Relaxed structures: MnFe4Pt4Ni

The amount of Ru in MnFe4Pt4Ni was varied, by putting it in place of one Fe atom (site 2 of 4) in cells of 20 and 10 atoms. In each cell the atoms and the lattice relaxed.

MnFe4Pt4Ni (P4mm), spin-polarized, not the ground state, relaxed in r2SCAN+rVV10:
{"group": "P4mm", "cell": {"a": 2.722, "c": 18.141}, "sites": [["Fe", "1a", 0, 0, 0.1902], ["Fe", "1a", 0, 0, 0.3945], ["Fe", "1a", 0, 0, 0.5995], ["Fe", "1a", 0, 0, 0.8044], ["Mn", "1a", 0, 0, 0.0117], ["Ni", "1b", 0.5, 0.5, 0.1028], ["Pt", "1b", 0.5, 0.5, 0.2914], ["Pt", "1b", 0.5, 0.5, 0.497], ["Pt", "1b", 0.5, 0.5, 0.7022], ["Pt", "1b", 0.5, 0.5, 0.9064]]}

Ru substituting for Fe (site 2 of 4) in MnFe4Pt4Ni (P4mm), 12.5% Ru, spin-polarized, not the ground state, relaxed in r2SCAN:
20
Lattice="-2.7229 2.7229 0 -2.7229 -2.7229 0 2.7229 0 18.4103" pbc="T T T"
Mn -2.723 0 0.195
Mn 0 0 0.188
Ni -1.361 -1.361 1.862
Ni -1.361 1.361 1.862
Fe -2.723 0 3.471
Fe 0 0 3.451
Pt -1.361 -1.361 5.327
Pt -1.361 1.361 5.327
Fe -2.723 0 7.269
Ru 0 0 7.266
Pt -1.361 -1.361 9.192
Pt -1.361 1.361 9.192
Fe -2.723 0 11.076
Fe 0 0 11.095
Pt -1.361 -1.361 12.96
Pt -1.361 1.361 12.96
Fe -2.723 0 14.817
Fe 0 0 14.824
Pt -1.361 -1.361 16.678
Pt -1.361 1.361 16.678

Ru substituting for Fe (site 2 of 4) in MnFe4Pt4Ni (P4mm), 12.5% Ru, spin-polarized, not the ground state, relaxed in PBEsol:
20
Lattice="-2.6764 2.6764 0 -2.6764 -2.6764 0 2.6764 0 18.3636" pbc="T T T"
Mn -2.676 0 0.198
Mn 0 0 0.196
Ni -1.338 -1.338 1.84
Ni -1.338 1.338 1.84
Fe 0 0 3.44
Fe -2.676 0 3.451
Pt -1.338 -1.338 5.324
Pt -1.338 1.338 5.324
Fe -2.676 0 7.248
Ru 0 0 7.249
Pt -1.338 -1.338 9.172
Pt -1.338 1.338 9.172
Fe -2.676 0 11.052
Fe 0 0 11.06
Pt -1.338 -1.338 12.919
Pt -1.338 1.338 12.919
Fe -2.676 0 14.784
Fe 0 0 14.786
Pt -1.338 -1.338 16.649
Pt -1.338 1.338 16.649

Ru substituting for Fe (site 2 of 4) in MnFe4Pt4Ni (P4mm), 12.5% Ru, spin-polarized, not the ground state, relaxed in r2SCAN+rVV10:
20
Lattice="-2.7119 2.7119 0 -2.7119 -2.7119 0 2.7119 0 18.3496" pbc="T T T"
Mn -2.712 0 0.194
Mn 0 0 0.188
Ni -1.356 -1.356 1.853
Ni -1.356 1.356 1.853
Fe 0 0 3.439
Fe -2.712 0 3.458
Pt -1.356 -1.356 5.311
Pt -1.356 1.356 5.311
Fe -2.712 0 7.246
Ru 0 0 7.243
Pt -1.356 -1.356 9.163
Pt -1.356 1.356 9.163
Fe -2.712 0 11.04
Fe 0 0 11.059
Pt -1.356 -1.356 12.917
Pt -1.356 1.356 12.917
Fe -2.712 0 14.769
Fe 0 0 14.774
Pt -1.356 -1.356 16.624
Pt -1.356 1.356 16.624

Ru substituting for Fe (site 2 of 4) in MnFe4Pt4Ni (P4mm), 25% Ru, spin-polarized, not the ground state, relaxed in r2SCAN (doubtful):
10
Lattice="2.7285 0 0 0 2.7285 0 0 0 18.4299" pbc="T T T"
Mn 0 0 0.186
Ni 1.364 1.364 1.845
Fe 0 0 3.444
Pt 1.364 1.364 5.298
Ru 0 0 7.272
Pt 1.364 1.364 9.247
Fe 0 0 11.115
Pt 1.364 1.364 12.981
Fe 0 0 14.844
Pt 1.364 1.364 16.703

Ru substituting for Fe (site 2 of 4) in MnFe4Pt4Ni (P4mm), 25% Ru, spin-polarized, not the ground state, relaxed in PBEsol:
10
Lattice="2.6828 0 0 0 2.6828 0 0 0 18.364" pbc="T T T"
Mn 0 0 0.189
Ni 1.341 1.341 1.831
Fe 0 0 3.422
Pt 1.341 1.341 5.299
Ru 0 0 7.25
Pt 1.341 1.341 9.198
Fe 0 0 11.078
Pt 1.341 1.341 12.931
Fe 0 0 14.791
Pt 1.341 1.341 16.649

Ru substituting for Fe (site 2 of 4) in MnFe4Pt4Ni (P4mm), 25% Ru, spin-polarized, not the ground state, relaxed in r2SCAN+rVV10:
10
Lattice="2.7064 0 0 0 2.7064 0 0 0 18.5035" pbc="T T T"
Mn 0 0 0.186
Ni 1.353 1.353 1.841
Fe 0 0 3.449
Pt 1.353 1.353 5.332
Ru 0 0 7.305
Pt 1.353 1.353 9.271
Fe 0 0 11.168
Pt 1.353 1.353 13.04
Fe 0 0 14.906
Pt 1.353 1.353 16.767

Ru substituting for Fe (site 2 of 4) in MnFe4Pt4Ni (P4mm), 25% Ru, spin-polarized, not the ground state, relaxed in HSE06 (doubtful):
10
Lattice="2.7836 0 0 0 2.7836 0 0 0 18.2651" pbc="T T T"
Mn 0 0 0.182
Ni 1.392 1.392 1.895
Fe 0 0 3.422
Pt 1.392 1.392 5.181
Ru 0 0 7.2
Pt 1.392 1.392 9.156
Fe 0 0 11.007
Pt 1.392 1.392 12.877
Fe 0 0 14.714
Pt 1.392 1.392 16.558
